Crystal record: Ba2SrInN (P4/mmm)

Ba2SrInN was built from Ba2SrInO (P4/mmm) by replacing O by N.

r2SCAN: meta-GGA DFT (our DFT code), gave the structure
PBEsol: plane-wave DFT (our DFT code), relaxed for itself

Computing times, on virtual CPUs of a shared AMD EPYC server
Method | k-points | One run
r2SCAN (our DFT code) | 7×7×8 | 48 s on 1 CPU
PBEsol (our DFT code) | 7×7×8 | 27 s on 1 CPU
MS2 (VASP) | 7×7×8 | not given
MS-PBEl (VASP) | 7×7×8 | not given
HSE06 (our DFT code) | 6×6×7 | 56 s on 4 CPUs
One run is the wall time to compute the 5-atom cell from scratch, at fixed geometry with those k-points, plus any analysis of its bands, orbitals and charges, which differs between methods.

The plasma energy is the unscreened one, from the bands' slopes on the Fermi surface, which was sampled on a fine grid of its own, and not on the k-mesh. It is not the plasmon's energy, which is shifted by transitions between bands. Among metals that have been measured, Drude fits to optical data mostly come within 10% of such values for simple and noble metals. They are up to about 40% lower for transition metals and their compounds, and lower still for strongly correlated ones. The mean over directions is a root mean square. The product ρλ of resistivity and mean free path follows from the Fermi surface alone, which was sampled on a fine grid of its own, and not on the k-mesh. It assumes one mean free path λ for all electrons, and gives neither ρ nor λ by itself. The smaller it is, the less resistivity a thin film's or wire's surfaces add. As a guide to real films it is rough: among metals that have been measured, fits to resistivity against thickness match it for some, and are larger for most, at times tenfold. The mean over directions is a harmonic one.

The crystal is tetragonal (P4/mmm). Its primitive cell in extended XYZ format, in Å:
5
Lattice="5.6277 0 0 0 5.6277 0 0 0 5.2157" pbc="T T T"
N 0 0 2.608
Sr 0 0 0
In 2.814 2.814 0
Ba 0 2.814 2.608
Ba 2.814 0 2.608

At 0 K, PBEsol finds it unstable, with imaginary vibration at the zone centre (down to 119i cm⁻¹).

Formation energy (eV/atom): r2SCAN gives −0.517, PBEsol gives −0.443
Volume per atom (Å³): r2SCAN gives 33.04, PBEsol gives 31.49
Drude plasma energy (mean over directions), in eV: r2SCAN gives 3.00, PBEsol gives 3.23
Resistivity times mean free path, ρλ (mean over directions), in 10⁻¹⁶ Ω m²: r2SCAN gives 18.6, PBEsol gives 16.4

It has no band gap in r2SCAN. It has none in HSE06 either.